La9Co2Sn3 (P-3m1)

The starting structure is a calculated one from the Alexandria database (agm005611104).

Method
r2SCAN: meta-GGA DFT (VASP), gave the structure
PBEsol: plane-wave DFT (VASP), relaxed for itself
PET-OMat-S: machine-learned potential, relaxed for itself
SG4: plane-wave DFT (VASP), relaxed for itself

Computing times, on virtual CPUs of a shared Intel Xeon server
Method | k-points | One run
r2SCAN (VASP) | 5×5×4 | not given
r2SCAN (GPAW) | 5×5×4 | 3.5 h on 8 CPUs
PBEsol (VASP) | 5×5×4 | not given
SG4 (VASP) | 5×5×4 | not given
PET-OMat-S | n/a | under 1 s on 1 CPU
One run is the wall time to compute the 14-atom cell from scratch, at fixed geometry with those k-points, plus any analysis of its bands, orbitals and charges, which differs between methods.

The properties listed below are for a state with no moment on Co. SG4 is a GGA for solids, built on the semiclassical atom's expansion to fourth order. The density of states is a broadened average over interpolated bands, and can be 20% or more from the value at the Fermi level itself.

Structure
The crystal is trigonal (P-3m1). Its primitive cell in POSCAR format:
La9Co2Sn3
1.0
7.3805 0 0
-3.6902 6.3917 0
0 0 9.0496
Co Sn La
2 3 9
Direct
0.3333 0.6667 0.1782
0.6667 0.3333 0.8218
0 0 0
0.3333 0.6667 0.6639
0.6667 0.3333 0.3361
0.5 0 0
0 0.5 0
0.5 0.5 0
0.1645 0.8355 0.336
0.8355 0.1645 0.664
0.1645 0.3289 0.336
0.8355 0.6711 0.664
0.6711 0.8355 0.336
0.3289 0.1645 0.664

Stability
At 0 K, PET-OMat-S finds no imaginary vibration in a supercell of 56 atoms.

Properties
Property | r2SCAN | PBEsol | PET-OMat-S | SG4
Formation energy (eV/atom) | −0.508 | −0.472 | −0.449 | n/a
Volume per atom (Å³) | 30.49 | 28.81 | 30.80 | 28.78
Bulk modulus (GPa) | n/a | n/a | 39 | n/a
Density of states within 0.4 eV of E_F (states/eV per atom) | 0.83 | 0.85 | n/a | 0.85

It has no band gap in r2SCAN.